Relaxed structures: InGa3O6

In InGa3O6, one O atom in 18 (site 6 of 6) was replaced by N, F or P. All runs used one cell of 30 atoms, in which the atoms and the lattice relaxed.

N substituting for O (site 6 of 6) in InGa3O6 (Cm), 1 in 18, spin-polarized, relaxed in r2SCAN:
30
Lattice="-1.3724 -3.1337 5.794 -4.9401 -1.568 -5.8498 6.3131 -4.7025 0.0544" pbc="T T T"
O 0.949 -4.71 -4.291
Ga -3.397 -3.164 -4.054
O -1.428 -3.137 -3.395
O -3.583 -4.697 -2.668
O 2.725 -6.269 -2.528
In -1.528 -4.703 -1.866
In -1.546 -1.57 -1.853
O 0.534 -7.831 -1.453
O 0.541 -4.705 -1.428
Ga -4.818 -4.698 -1.27
Ga 1.482 -3.136 -1.163
Ga 1.488 -6.272 -1.143
O -1.978 -6.259 -0.52
O 4.351 -4.7 -0.465
O -1.975 -3.149 -0.519
N -4.493 -4.698 0.603
O 1.837 -3.154 0.646
O 1.824 -6.254 0.671
Ga -1.362 -6.27 1.2
Ga -1.369 -3.132 1.202
Ga 4.926 -4.704 1.262
O -0.418 -4.7 1.5
O -0.418 -1.562 1.492
Ga 1.535 -7.813 1.822
Ga 1.531 -4.7 1.784
O -2.802 -3.131 2.406
O 3.489 -4.703 2.456
O 1.348 -6.273 3.221
In 3.397 -6.267 3.996
O -0.833 -4.704 4.334

N substituting for O (site 6 of 6) in InGa3O6 (Cm), 1 in 18, spin-polarized, relaxed in PBE:
30
Lattice="-1.3852 -3.174 5.858 -5.0334 -1.5893 -5.9263 6.4197 -4.7647 0.0653" pbc="T T T"
O 0.952 -4.771 -4.335
Ga -3.466 -3.205 -4.11
O -1.457 -3.177 -3.439
O -3.642 -4.758 -2.699
O 2.774 -6.35 -2.544
In -1.553 -4.765 -1.894
In -1.572 -1.59 -1.878
O 0.542 -7.935 -1.468
O 0.546 -4.767 -1.445
Ga -4.907 -4.76 -1.289
Ga 1.503 -6.354 -1.157
Ga 1.496 -3.178 -1.177
O -2.002 -6.341 -0.536
O 4.436 -4.762 -0.469
O -1.998 -3.191 -0.533
N -4.58 -4.76 0.607
O 1.851 -6.337 0.681
O 1.864 -3.196 0.656
Ga -1.38 -6.352 1.206
Ga -1.386 -3.175 1.21
Ga 5.016 -4.765 1.28
O -0.427 -4.762 1.519
O -0.429 -1.583 1.513
Ga 1.56 -7.918 1.842
Ga 1.554 -4.762 1.805
O -2.844 -3.173 2.427
O 3.554 -4.765 2.488
O 1.383 -6.356 3.265
In 3.466 -6.349 4.044
O -0.838 -4.765 4.384

F substituting for O (site 6 of 6) in InGa3O6 (Cm), 1 in 18, relaxed in r2SCAN:
30
Lattice="-1.3955 -3.1641 5.8434 -4.8973 -1.5822 -5.8695 6.2904 -4.7429 0.0272" pbc="T T T"
O 0.972 -4.747 -4.354
Ga -3.419 -3.268 -3.95
O -1.446 -3.158 -3.434
O 2.7 -6.33 -2.688
O -3.547 -4.771 -2.648
In -1.465 -4.75 -1.866
In -1.529 -1.583 -1.887
O 0.586 -7.91 -1.417
O 0.608 -4.751 -1.43
Ga -4.834 -4.764 -1.336
Ga 1.543 -6.333 -1.152
Ga 1.51 -3.159 -1.127
O -1.989 -3.169 -0.555
O -1.962 -6.31 -0.531
O 4.327 -4.748 -0.512
F -4.421 -4.772 0.54
O 1.806 -6.331 0.689
O 1.828 -3.155 0.687
Ga -1.388 -6.317 1.204
Ga 4.899 -4.747 1.231
Ga -1.414 -3.158 1.184
O -0.447 -4.729 1.524
O -0.422 -1.585 1.497
Ga 1.522 -4.742 1.781
Ga 1.453 -7.778 1.962
O -2.854 -3.161 2.412
O 3.48 -4.748 2.459
O 1.317 -6.296 3.268
In 3.391 -6.313 4.02
O -0.847 -4.755 4.446

F substituting for O (site 6 of 6) in InGa3O6 (Cm), 1 in 18, relaxed in PBE:
30
Lattice="-1.4067 -3.2086 5.9117 -4.9961 -1.6037 -5.9519 6.4001 -4.8087 0.0421" pbc="T T T"
O 0.978 -4.81 -4.395
Ga -3.491 -3.317 -4.001
O -1.478 -3.204 -3.477
O 2.745 -6.417 -2.704
O -3.61 -4.838 -2.68
In -1.495 -4.816 -1.891
In -1.564 -1.604 -1.914
O 0.585 -8.021 -1.44
Ga -4.942 -4.832 -1.378
O 0.61 -4.817 -1.446
Ga 1.547 -6.422 -1.161
Ga 1.515 -3.203 -1.138
O -2.002 -3.212 -0.568
O -1.973 -6.399 -0.543
O 4.425 -4.813 -0.508
F -4.496 -4.841 0.517
O 1.835 -6.418 0.702
O 1.857 -3.199 0.697
Ga -1.403 -6.403 1.217
Ga -1.43 -3.202 1.195
Ga 4.997 -4.813 1.26
O -0.453 -4.794 1.545
O -0.427 -1.608 1.52
Ga 1.551 -4.806 1.802
Ga 1.477 -7.88 1.999
O -2.898 -3.203 2.436
O 3.548 -4.813 2.497
O 1.353 -6.384 3.324
In 3.457 -6.401 4.077
O -0.859 -4.823 4.486

P substituting for O (site 6 of 6) in InGa3O6 (Cm), 1 in 18, spin-polarized, relaxed in r2SCAN:
30
Lattice="-1.3548 -3.089 5.8246 -5.0589 -1.6961 -6.0072 6.3983 -4.7626 0.0259" pbc="T T T"
O 0.91 -4.87 -4.382
Ga -3.584 -3.557 -4.383
O -1.39 -3.246 -3.421
O -3.667 -4.851 -2.961
O 2.75 -6.122 -2.454
In -1.594 -4.811 -1.994
In -1.62 -1.618 -1.903
O 0.535 -7.886 -1.7
Ga -5.014 -4.775 -1.661
O 0.47 -4.784 -1.515
Ga 1.393 -3.21 -1.288
Ga 1.44 -6.336 -1.181
O -1.93 -6.38 -0.619
O -1.983 -3.236 -0.593
O 4.554 -4.775 -0.472
P -4.236 -4.748 0.456
O 1.861 -3.327 0.497
O 1.776 -6.338 0.64
Ga -1.368 -6.355 1.145
Ga -1.453 -3.203 1.161
Ga 5.022 -4.766 1.286
O -0.437 -4.757 1.438
O -0.456 -1.641 1.455
Ga 1.55 -4.796 1.722
Ga 1.477 -7.813 1.951
O 3.54 -4.725 2.449
O -2.765 -3.063 2.481
O 1.373 -6.254 3.211
In 3.471 -6.271 4.027
O -0.857 -4.703 4.258

P substituting for O (site 6 of 6) in InGa3O6 (Cm), 1 in 18, spin-polarized, relaxed in PBE:
30
Lattice="-1.3822 -3.1122 5.8755 -5.1809 -1.7468 -6.0844 6.5209 -4.8005 0.0234" pbc="T T T"
O 0.918 -4.948 -4.458
Ga -3.765 -3.635 -4.476
O -1.378 -3.267 -3.451
O -3.761 -4.918 -3.013
O 2.804 -6.19 -2.474
In -1.63 -4.862 -2.046
In -1.648 -1.638 -1.924
O 0.538 -7.988 -1.722
Ga -5.109 -4.854 -1.668
O 0.469 -4.844 -1.555
Ga 1.404 -3.251 -1.323
Ga 1.454 -6.412 -1.211
O -1.985 -6.45 -0.656
O -2.054 -3.283 -0.619
O 4.63 -4.805 -0.493
P -4.306 -4.846 0.478
O 1.87 -3.368 0.49
O 1.794 -6.417 0.636
Ga -1.395 -6.426 1.13
Ga -1.515 -3.255 1.157
Ga 5.107 -4.791 1.283
O -0.459 -4.808 1.432
O -0.514 -1.667 1.456
Ga 1.554 -4.851 1.727
Ga 1.487 -7.905 1.962
O 3.612 -4.755 2.469
O -2.838 -3.098 2.496
O 1.397 -6.31 3.23
In 3.558 -6.314 4.051
O -0.874 -4.735 4.312
